Relaxed structures: ScAsS

One point defect at a time was put into ScAsS: S vacancy; Sc vacancy; S-on-As antisite. The perfect cell has 48 atoms. Its lattice was held, and the atoms relaxed.

ScAsS (P4/nmm), relaxed in r2SCAN+D3(BJ):
{"group": "P4/nmm", "origin": 2, "cell": {"a": 3.645, "c": 8.02}, "sites": [["As", "2a", 0.25, 0.75, 0], ["S", "2c", 0.25, 0.25, 0.3761], ["Sc", "2c", 0.25, 0.25, 0.7084]]}

A neutral S vacancy in ScAsS (P4/nmm), 48-atom cell, spin-polarized, relaxed in r2SCAN:
{"group": "I4mm", "cell": {"a": 10.37, "c": 16.161}, "sites": [["As", "8c", 0.1243, 0.1243, 0.3709], ["As", "8c", 0.1252, 0.1252, 0.8742], ["As", "16e", 0.1242, 0.3744, 0.8761], ["S", "2a", 0, 0, 0.6855], ["S", "4b", 0, 0.5, 0.187], ["S", "8c", 0.2494, 0.2494, 0.1874], ["S", "8d", 0, 0.2421, 0.0663], ["S", "8d", 0, 0.2499, 0.5623], ["Sc", "2a", 0, 0, 0.0133], ["Sc", "2a", 0, 0, 0.5172], ["Sc", "4b", 0, 0.5, 0.0212], ["Sc", "8c", 0.2496, 0.2496, 0.0213], ["Sc", "8d", 0, 0.2472, 0.7292], ["Sc", "8d", 0, 0.2622, 0.2314]]}

A neutral S vacancy in ScAsS (P4/nmm), 48-atom cell, spin-polarized, relaxed in PBEsol:
{"group": "I4mm", "cell": {"a": 10.286, "c": 15.931}, "sites": [["As", "8c", 0.1246, 0.1246, 0.3709], ["As", "8c", 0.125, 0.125, 0.8745], ["As", "16e", 0.1244, 0.3745, 0.8761], ["S", "2a", 0, 0, 0.6855], ["S", "4b", 0, 0.5, 0.1874], ["S", "8c", 0.2492, 0.2492, 0.1873], ["S", "8d", 0, 0.2429, 0.0661], ["S", "8d", 0, 0.2498, 0.5624], ["Sc", "2a", 0, 0, 0.0148], ["Sc", "2a", 0, 0, 0.5174], ["Sc", "4b", 0, 0.5, 0.0214], ["Sc", "8c", 0.25, 0.25, 0.0209], ["Sc", "8d", 0, 0.2472, 0.7293], ["Sc", "8d", 0, 0.2626, 0.2308]]}

A neutral S vacancy in ScAsS (P4/nmm), 48-atom cell, spin-polarized, relaxed in r2SCAN+D3(BJ):
{"group": "I4mm", "cell": {"a": 10.311, "c": 16.041}, "sites": [["As", "8c", 0.1242, 0.1242, 0.3708], ["As", "8c", 0.125, 0.125, 0.8744], ["As", "16e", 0.1241, 0.3745, 0.8761], ["S", "2a", 0, 0, 0.6856], ["S", "4b", 0, 0.5, 0.1872], ["S", "8c", 0.2494, 0.2494, 0.1874], ["S", "8d", 0, 0.2423, 0.0663], ["S", "8d", 0, 0.2499, 0.5622], ["Sc", "2a", 0, 0, 0.014], ["Sc", "2a", 0, 0, 0.5171], ["Sc", "4b", 0, 0.5, 0.0211], ["Sc", "8c", 0.2497, 0.2497, 0.0208], ["Sc", "8d", 0, 0.2475, 0.7296], ["Sc", "8d", 0, 0.2611, 0.2314]]}

A neutral Sc vacancy in ScAsS (P4/nmm), 48-atom cell, relaxed in r2SCAN:
{"group": "I4mm", "cell": {"a": 10.37, "c": 16.161}, "sites": [["As", "8c", 0.1236, 0.1236, 0.8742], ["As", "8c", 0.1259, 0.1259, 0.3758], ["As", "16e", 0.1252, 0.3744, 0.8745], ["S", "2a", 0, 0, 0.1905], ["S", "2a", 0, 0, 0.687], ["S", "4b", 0, 0.5, 0.1896], ["S", "8c", 0.2496, 0.2496, 0.1868], ["S", "8d", 0, 0.2493, 0.5631], ["S", "8d", 0, 0.2563, 0.0623], ["Sc", "2a", 0, 0, 0.5232], ["Sc", "4b", 0, 0.5, 0.0267], ["Sc", "8c", 0.244, 0.244, 0.0234], ["Sc", "8d", 0, 0.247, 0.2242], ["Sc", "8d", 0, 0.2499, 0.7276]]}

A neutral Sc vacancy in ScAsS (P4/nmm), 48-atom cell, relaxed in PBEsol:
{"group": "I4mm", "cell": {"a": 10.286, "c": 15.931}, "sites": [["As", "8c", 0.1238, 0.1238, 0.8759], ["As", "8c", 0.1259, 0.1259, 0.3752], ["As", "16e", 0.1253, 0.3743, 0.8743], ["S", "2a", 0, 0, 0.1905], ["S", "2a", 0, 0, 0.6874], ["S", "4b", 0, 0.5, 0.1891], ["S", "8c", 0.2499, 0.2499, 0.1869], ["S", "8d", 0, 0.2492, 0.563], ["S", "8d", 0, 0.2554, 0.062], ["Sc", "2a", 0, 0, 0.5221], ["Sc", "4b", 0, 0.5, 0.0246], ["Sc", "8c", 0.2451, 0.2451, 0.0226], ["Sc", "8d", 0, 0.2475, 0.2253], ["Sc", "8d", 0, 0.2498, 0.7285]]}

A neutral Sc vacancy in ScAsS (P4/nmm), 48-atom cell, relaxed in r2SCAN+D3(BJ):
{"group": "I4mm", "cell": {"a": 10.311, "c": 16.041}, "sites": [["As", "8c", 0.1235, 0.1235, 0.8747], ["As", "8c", 0.1259, 0.1259, 0.3756], ["As", "16e", 0.1252, 0.3744, 0.8745], ["S", "2a", 0, 0, 0.1901], ["S", "2a", 0, 0, 0.6871], ["S", "4b", 0, 0.5, 0.1895], ["S", "8c", 0.2497, 0.2497, 0.187], ["S", "8d", 0, 0.2493, 0.563], ["S", "8d", 0, 0.2553, 0.0621], ["Sc", "2a", 0, 0, 0.5225], ["Sc", "4b", 0, 0.5, 0.0259], ["Sc", "8c", 0.2442, 0.2442, 0.023], ["Sc", "8d", 0, 0.2473, 0.2247], ["Sc", "8d", 0, 0.2498, 0.7281]]}

A neutral S-on-As antisite in ScAsS (P4/nmm), 48-atom cell, relaxed in r2SCAN:
{"group": "I-42m", "cell": {"a": 10.37, "c": 16.161}, "sites": [["As", "2b", 0, 0, 0.5], ["As", "4c", 0, 0.5, 0], ["As", "8f", 0, 0.2512, 0], ["As", "8g", 0, 0.2493, 0.5], ["As", "8i", 0.2496, 0.2496, 0.4998], ["S", "2a", 0, 0, 0], ["S", "8i", 0.1239, 0.1239, 0.1869], ["S", "8i", 0.1252, 0.1252, 0.6884], ["S", "16j", 0.125, 0.3747, 0.3118], ["Sc", "8i", 0.1247, 0.1247, 0.3539], ["Sc", "8i", 0.1261, 0.1261, 0.8543], ["Sc", "16j", 0.125, 0.3747, 0.6458]]}

A neutral S-on-As antisite in ScAsS (P4/nmm), 48-atom cell, relaxed in PBEsol:
{"group": "I-42m", "cell": {"a": 10.286, "c": 15.931}, "sites": [["As", "2b", 0, 0, 0.5], ["As", "4c", 0, 0.5, 0], ["As", "8f", 0, 0.2503, 0], ["As", "8g", 0, 0.2494, 0.5], ["As", "8i", 0.2496, 0.2496, 0.4999], ["S", "2a", 0, 0, 0], ["S", "8i", 0.1241, 0.1241, 0.1871], ["S", "8i", 0.1251, 0.1251, 0.6885], ["S", "16j", 0.1251, 0.3749, 0.3118], ["Sc", "8i", 0.1248, 0.1248, 0.3542], ["Sc", "8i", 0.1257, 0.1257, 0.8547], ["Sc", "16j", 0.1249, 0.3747, 0.6455]]}

A neutral S-on-As antisite in ScAsS (P4/nmm), 48-atom cell, relaxed in r2SCAN+D3(BJ):
{"group": "I-42m", "cell": {"a": 10.311, "c": 16.041}, "sites": [["As", "2b", 0, 0, 0.5], ["As", "4c", 0, 0.5, 0], ["As", "8f", 0, 0.2511, 0], ["As", "8g", 0, 0.2493, 0.5], ["As", "8i", 0.2496, 0.2496, 0.4999], ["S", "2a", 0, 0, 0], ["S", "8i", 0.124, 0.124, 0.1868], ["S", "8i", 0.1252, 0.1252, 0.6884], ["S", "16j", 0.125, 0.3747, 0.3119], ["Sc", "8i", 0.1247, 0.1247, 0.3541], ["Sc", "8i", 0.126, 0.126, 0.8547], ["Sc", "16j", 0.125, 0.3747, 0.6455]]}
